Orthorhombic Mg2InBi from first principles

The starting structure is a calculated one from the Alexandria database (agm003635357).

Structure relaxed by r2SCAN in our DFT code. Relaxed separately: PBEsol (our DFT code) and the machine-learned potential PET-OMAD-S.

Computing times, on virtual CPUs of a shared AMD EPYC server
Method | k-points | One run
r2SCAN (our DFT code) | 7×5×7 | 56 s on 1 CPU
r2SCAN (VASP) | 7×5×7 | not given
PBEsol (our DFT code) | 7×5×7 | 36 s on 1 CPU
r2SCAN+D4+SOC (our DFT code) | 7×5×7 | 63 s on 2 CPUs
HSE06 (our DFT code) | 7×5×7 | 2.3 min on 8 CPUs
PET-OMAD-S | n/a | under 1 s on 1 CPU
One run is the wall time to compute the 8-atom cell from scratch, at fixed geometry with those k-points, plus any analysis of its bands, orbitals and charges, which differs between methods.

The density of states is a broadened average over interpolated bands, and can be 20% or more from the value at the Fermi level itself.

Property | Method and value
Formation energy (eV/atom) | r2SCAN gives −0.064, PBEsol gives −0.107, PET-OMAD-S gives −0.117
Volume per atom (Å³) | r2SCAN gives 25.11, PBEsol gives 24.74, PET-OMAD-S gives 24.59
Density of states at E_F (states/eV per atom) | r2SCAN gives 0.39, PBEsol gives 0.42
Highest phonon at Γ (cm⁻¹) | PBEsol gives 180, PET-OMAD-S gives 181

It has no band gap in r2SCAN. It has none in HSE06 either. With 9×7×9 k-points in place of 7×5×7, r2SCAN gives a density of states at E_F of 0.46 states/eV per atom.

At 0 K, PET-OMAD-S finds almost no stiffness against one strain.

The crystal is orthorhombic (Pmmn). Its primitive cell in JSON:
{"lattice_angstrom": [[5.3666, 0.0, 0.0], [0.0, 7.0282, 0.0], [0.0, 0.0, 5.3249]], "species": ["Mg", "Mg", "Mg", "Mg", "In", "In", "Bi", "Bi"], "fractional": [[0.0, 0.7538, 0.2025], [0.5, 0.7462, 0.7975], [0.0, 0.2462, 0.2025], [0.5, 0.2538, 0.7975], [0.0, 0.0, 0.7119], [0.5, 0.5, 0.2881], [0.0, 0.5, 0.7017], [0.5, 0.0, 0.2983]]}